Relaxed structures: Ni6Au2Sn4BiSb

In Ni6Au2Sn4BiSb, every Au atom was replaced by Cu, Ag or In. Each began in the structure of Ni6Au2Sn4BiSb, and the atoms and the lattice relaxed within its symmetry.

Ni6Cu2Sn4BiSb (P1), relaxed in PBEsol:
14
Lattice="-2.005 5.9423 0.0504 -4.0183 -1.6063 4.8749 4.0123 -1.6028 4.8713" pbc="T T T"
Ni -0.035 0.037 0.072
Ni -0.02 2.004 1.602
Ni -2.043 2.44 3.167
Sn -0.007 3.825 3.519
Sn -4.006 3.985 3.469
Cu -4.001 0.92 3.969
Cu -0.024 0.893 3.959
Ni 0.033 -1.576 4.954
Sn -2.008 1.784 5.592
Sn 2.001 1.799 5.572
Ni 0.017 0.405 6.474
Sb 2.007 -1.248 6.607
Bi -2.011 -1.344 6.663
Ni -1.971 0.872 8.035

Ni6Ag2Sn4BiSb (P1), relaxed in PBEsol:
14
Lattice="-2.017 5.9837 -0.0129 -4.041 -1.6705 5.0113 4.0371 -1.6671 5.0092" pbc="T T T"
Ni -0.044 -0.028 0.102
Ni -0.025 2.047 1.64
Ni -2.046 2.456 3.235
Sn -0.005 3.883 3.538
Sn -4.03 4.008 3.495
Ag -0.025 0.71 4.011
Ni -1.975 4.276 5.106
Sn 2.01 1.801 5.745
Sn -2.014 1.794 5.773
Sb 2.018 -1.294 6.728
Ni 0.022 0.38 6.652
Bi -2.023 -1.382 6.756
Ni -1.989 0.817 8.243
Ag 0.019 -0.943 9.029

Ni6In2Sn4BiSb (P1), relaxed in PBEsol:
14
Lattice="-2.0283 6.0646 0.1108 -4.0629 -1.5889 5.0297 4.0585 -1.5863 5.0271" pbc="T T T"
Sn -2.04 3.666 0.972
Ni -0.034 2.104 1.728
Ni -2.042 2.439 3.365
Sn -0.006 4.015 3.596
Sn -4.055 4.105 3.567
In -0.005 0.781 4.11
Ni 1.981 4.469 5.147
Ni -1.983 4.451 5.155
Sn -2.023 2.057 6.009
Bi -2.031 -1.25 6.672
Sb 2.027 -1.183 6.659
Ni 0.03 0.526 6.758
Ni -2.017 0.892 8.397
In 0.002 -0.782 9.146

Ni6Cu2Sn4BiSb (P1), held on the lattice of Ni6Au2Sn4BiSb, relaxed in r2SCAN:
14
Lattice="-2.036 6.0244 0.0338 -4.084 -1.6442 5.0162 4.0768 -1.6386 5.0123" pbc="T T T"
Ni -0.042 -0.007 0.089
Ni -0.024 2.023 1.63
Ni -2.069 2.462 3.248
Sn -4.07 4.007 3.549
Sn -0.008 3.869 3.595
Cu -4.071 1.017 4.1
Cu -0.019 0.975 4.089
Ni 0.038 -1.654 5.109
Sn -2.037 1.752 5.728
Sn 2.03 1.765 5.701
Ni 0.022 0.383 6.646
Bi -2.045 -1.368 6.844
Sb 2.041 -1.281 6.802
Ni -2.011 0.866 8.256

Ni6Cu2Sn4BiSb (P1), held on the lattice of Ni6Au2Sn4BiSb, relaxed in PBEsol:
14
Lattice="-2.0202 5.9749 0.0205 -4.0539 -1.6421 4.9967 4.0463 -1.6357 4.9928" pbc="T T T"
Ni -0.04 0.027 0.072
Ni -0.023 2.01 1.633
Ni -2.057 2.426 3.233
Sn -4.038 3.986 3.53
Sn -0.008 3.832 3.578
Cu -4.039 0.939 4.072
Cu -0.02 0.906 4.061
Ni 0.036 -1.621 5.077
Sn -2.023 1.746 5.704
Sn 2.016 1.763 5.678
Ni 0.02 0.375 6.628
Bi -2.03 -1.386 6.81
Sb 2.026 -1.291 6.759
Ni -1.99 0.832 8.218
